Relaxed structures: HfMoC

In HfMoC, one Hf atom in 9 was replaced by Mn or Zr. All runs used one cell of 27 atoms, in which the atoms and the lattice relaxed.

Mn substituting for Hf in HfMoC (P3m1), 1 in 9, spin-polarized, relaxed in PBE (VASP):
{"group": "R3m", "cell": {"a": 9.338, "c": 14.903}, "sites": [["C", "9b", 0.1086, 0.5543, 0.8866], ["C", "9b", 0.1088, 0.5544, 0.2195], ["C", "9b", 0.1104, 0.2208, 0.8837], ["Hf", "3a", 0, 0, 0.3097], ["Hf", "3a", 0, 0, 0.6416], ["Hf", "18c", 0.0001, 0.3287, 0.9758], ["Mn", "3a", 0, 0, 0.9582], ["Mo", "9b", 0.2155, 0.1078, 0.14], ["Mo", "9b", 0.2206, 0.1103, 0.8067], ["Mo", "9b", 0.2211, 0.1106, 0.4754]]}

Zr substituting for Hf in HfMoC (P3m1), 1 in 9, relaxed in PBE (VASP):
{"group": "R3m", "cell": {"a": 9.411, "c": 15.026}, "sites": [["C", "9b", 0.1099, 0.5549, 0.5511], ["C", "9b", 0.1111, 0.2222, 0.5515], ["C", "9b", 0.1111, 0.2222, 0.2183], ["Hf", "3a", 0, 0, 0.3079], ["Hf", "3a", 0, 0, 0.6411], ["Hf", "18c", 0.0005, 0.3335, 0.3079], ["Mo", "9b", 0.2221, 0.4442, 0.8076], ["Mo", "9b", 0.2221, 0.4442, 0.1405], ["Mo", "9b", 0.2222, 0.4444, 0.4739], ["Zr", "3a", 0, 0, 0.9746]]}
